Relaxed structures: TiPdSi2

A uniaxial stress strained TiPdSi2 along [001]. Positive strain is tensile. Indices refer to the conventional cell of the ordered crystal (Pmn21). The atoms and the rest of the lattice relaxed, so that the only stress is the imposed one.

TiPdSi2 (Pmn21), -1% uniaxial strain along [001], relaxed in PBEsol (VASP):
{"group": "Pmn2_1", "cell": {"a": 3.919, "b": 5.749, "c": 4.991}, "sites": [["Pd", "2a", 0, 0.096, 0.3657], ["Si", "2a", 0, 0.1799, 0.8554], ["Si", "2a", 0, 0.7107, 0.6429], ["Ti", "2a", 0, 0.5842, 0.1361]]}

TiPdSi2 (Pmn21), -0.5% uniaxial strain along [001], relaxed in PBEsol (VASP):
{"group": "Pmn2_1", "cell": {"a": 3.915, "b": 5.736, "c": 5.016}, "sites": [["Pd", "2a", 0, 0.0965, 0.3655], ["Si", "2a", 0, 0.1792, 0.8553], ["Si", "2a", 0, 0.7108, 0.6429], ["Ti", "2a", 0, 0.5849, 0.1363]]}

TiPdSi2 (Pmn21), +0.5% uniaxial strain along [001], relaxed in PBEsol (VASP):
{"group": "Pmn2_1", "cell": {"a": 3.906, "b": 5.712, "c": 5.067}, "sites": [["Pd", "2a", 0, 0.0974, 0.3653], ["Si", "2a", 0, 0.178, 0.855], ["Si", "2a", 0, 0.7109, 0.6431], ["Ti", "2a", 0, 0.586, 0.1366]]}

TiPdSi2 (Pmn21), +1% uniaxial strain along [001], relaxed in PBEsol (VASP):
{"group": "Pmn2_1", "cell": {"a": 3.902, "b": 5.701, "c": 5.092}, "sites": [["Pd", "2a", 0, 0.0978, 0.3653], ["Si", "2a", 0, 0.1775, 0.8548], ["Si", "2a", 0, 0.7111, 0.6431], ["Ti", "2a", 0, 0.5865, 0.1368]]}

TiPdSi2 (Pmn21), +1% uniaxial strain along [001], other dimensions held, relaxed in PBEsol (VASP):
{"group": "Pmn2_1", "cell": {"a": 3.911, "b": 5.723, "c": 5.092}, "sites": [["Pd", "2a", 0, 0.0974, 0.3651], ["Si", "2a", 0, 0.1776, 0.8547], ["Si", "2a", 0, 0.7113, 0.6433], ["Ti", "2a", 0, 0.5861, 0.1369]]}
